Monoclinic Sr2CaSnTe2Se2 from first principles

This crystal was modelled from Sr2CaSnTe4 (P2/m) by replacing 50% of the Te by Se in an ordered pattern.

Our DFT code relaxed the cell in r2SCAN, with our DFT code's soft PAW datasets, plane waves to 500 eV, Gaussian smearing of 0.02 eV. That geometry also served for the hybrid HSE06 (VASP). A copy was also relaxed with PBEsol (our DFT code) and the machine-learned potential PET-MAD-S 1.6.

Computing times, on virtual CPUs of a shared AMD EPYC server
Method | k-points | One run
r2SCAN (our DFT code) | 3×5×3 | 40 s on 1 CPU
PBEsol (our DFT code) | 3×5×3 | 30 s on 1 CPU
rSCAN (GPAW) | 3×5×3 | not given
mTASK (VASP) | 3×5×3 | not given
HISS (our DFT code) | 2×3×2 | 59 s on 1 CPU
HSE06 (VASP) | 2×3×2 | not given
PET-MAD-S 1.6 | n/a | under 1 s on 1 CPU
One run is the wall time to compute the 8-atom cell from scratch, at fixed geometry with those k-points, plus any analysis of its bands, orbitals and charges, which differs between methods.

Spin-orbit coupling is left out of the properties listed below, though the crystal holds Te.

Monoclinic, P2/m (No. 10), with a = 7.792 Å, b = 4.501 Å, c = 7.823 Å, β = 109.6°
Ca 1e (1/2, 1/2, 0)
Sr 1a (0, 0, 0), 1f (0, 1/2, 1/2)
Sn 1g (1/2, 0, 1/2)
Te 2m (0.737, 0, 0.244)
Se 2n (0.257, 1/2, 0.250)

Ca has 2 Se at 3.14 and 4 Te at 3.12 Å; Sn has 4 Se at 3.16 and 2 Te at 3.14 Å.

Band gap (eV): r2SCAN gives 2.00, HSE06 gives 2.30, PBEsol gives 1.57
Formation energy (eV/atom): r2SCAN gives −1.642, PBEsol gives −1.435, PET-MAD-S 1.6 gives −1.660
Volume per atom (Å³): r2SCAN gives 32.31, PBEsol gives 31.06, PET-MAD-S 1.6 gives 32.06
Bulk modulus (GPa): PBEsol gives 43, PET-MAD-S 1.6 gives 42
Harmonic-mean electron mass (m_e): PBEsol gives 0.358
Harmonic-mean hole mass (m_e): r2SCAN gives 0.70, PBEsol gives 0.67

In r2SCAN the valence edge is mainly Se p, Te p and Sn s.

At 0 K, r2SCAN finds it unstable, with imaginary vibration at the zone centre (down to 44i cm⁻¹). Its r2SCAN energy of mixing from Sr2CaSnTe4 and Sr2CaSnSe4 in the P2/m structure is +48 meV/atom.